Orthorhombic TaMo2Co8Ni from first principles

This crystal was built from TaNb2Co8Ni (Pmm2; itself made from NbCo3 by substitution) by replacing Nb by Mo.

How was it computed?
PBE: plane-wave DFT (our DFT code), gave the structure
MACE-MPA-0: machine-learned potential, relaxed for itself
PBEsol: plane-wave DFT (VASP), at the PBE geometry

Computing times, on virtual CPUs of a shared Intel Xeon (Granite Rapids) server
Method | k-points | One run
PBE (our DFT code) | 8×8×3 | 1.7 min on 16 CPUs
PBEsol (VASP) | 8×8×3 | not given
MACE-MPA-0 | n/a | under 1 s on 1 CPU
One run is the wall time to compute the 12-atom cell from scratch, at fixed geometry with those k-points, plus any analysis of its bands, orbitals and charges, which differs between methods.

The density of states is a broadened average over interpolated bands, and can be 20% or more from the value at the Fermi level itself. The spins were started parallel, and another order may lie lower.

What does the calculation predict?
Formation energy (eV/atom): PBE gives −0.095, MACE-MPA-0 gives −0.088
Spin moment per atom (μB): PBE gives 0.20, PBEsol gives 0.00
Volume per atom (Å³): PBE gives 11.76, MACE-MPA-0 gives 11.79
Bulk modulus (GPa): MACE-MPA-0 gives 231
Density of states within 0.4 eV of E_F (states/eV per atom): PBE gives 0.86, PBEsol gives 0.94

It has no band gap in PBE, and the states at the Fermi level are mainly Co d.

What is known of its stability?
At 0 K, MACE-MPA-0 finds no imaginary vibration in a supercell of 48 atoms.

Where are the atoms?
The crystal is orthorhombic (Pmm2). Its primitive cell in fractional coordinates:
a, b, c = 3.623, 3.581, 10.877 Å; α, β, γ = 90°, 90°, 90°
Co 0.5 0.5 0.998
Co 0.5 0 0.1606
Co 0 0.5 0.1607
Co 0.5 0.5 0.3328
Co 0 0.5 0.5057
Co 0.5 0.5 0.6697
Co 0.5 0 0.8327
Co 0 0.5 0.8334
Ni 0.5 0 0.504
Mo 0 0 0.0006
Mo 0 0 0.671
Ta 0 0 0.3309